In5P2As2Sb (C2)

In5P2As2Sb was derived from Ga5P2As2Sb (C2; itself made from GaAs by substitution) by replacing Ga by In.

How was it computed?
Structure relaxed by r2SCAN in the program VASP. Also run on that structure: the hybrid HSE06 (VASP). Relaxed separately: PBEsol (VASP).

Computing times, on virtual CPUs of a shared Intel Xeon server
Method | k-points | One run
r2SCAN (VASP) | 5×5×4 | not given
PBEsol (VASP) | 5×5×4 | not given
r2SCAN+D3(BJ) (GPAW) | 5×5×4 | 7.3 min on 6 CPUs
TASK (VASP) | 5×5×4 | not given
M11 (VASP) | 3×3×2 | not given
HSE06 (VASP) | 3×3×2 | not given
One run is the wall time to compute the 10-atom cell from scratch, at fixed geometry with those k-points, plus any analysis of its bands, orbitals and charges, which differs between methods.

Spin-orbit coupling is left out of the properties listed below, though the crystal holds Sb. The formation energy's elemental references include orthorhombic P.

Where are the atoms?
The crystal is monoclinic (C2). Its primitive cell in extended XYZ format, in Å:
10
Lattice="6.8406 -3.0585 -0.0065 6.8406 3.0585 -0.0065 -6.8471 0 6.8275" pbc="T T T"
P 6.192 -2.147 2.023
P 0.642 -2.147 4.791
In 11.006 -0.476 1.282
In 5.606 -0.703 4.078
In 6.841 -0.692 -0.007
In 1.228 -0.703 2.736
In -4.172 -0.476 5.532
As -2.011 0.922 6.163
As 8.845 0.922 0.652
Sb 3.417 0.914 3.407

What does the calculation predict?
Property | Method and value
Band gap (eV) | r2SCAN gives 0.36, HSE06 gives 0.65, PBEsol gives 0.00
Formation energy (eV/atom) | r2SCAN gives −0.339, PBEsol gives −0.161
Volume per atom (Å³) | r2SCAN gives 28.54, PBEsol gives 28.20
Bulk modulus (GPa) | r2SCAN gives 58, PBEsol gives 56

M11 typically makes a semiconductor's gap 4.2 eV too wide. The hybrid M11 in the program VASP disagrees on the band gap, giving 4.35 eV.

What is known of its stability?
At 0 K, PBEsol finds no imaginary vibration at the zone centre.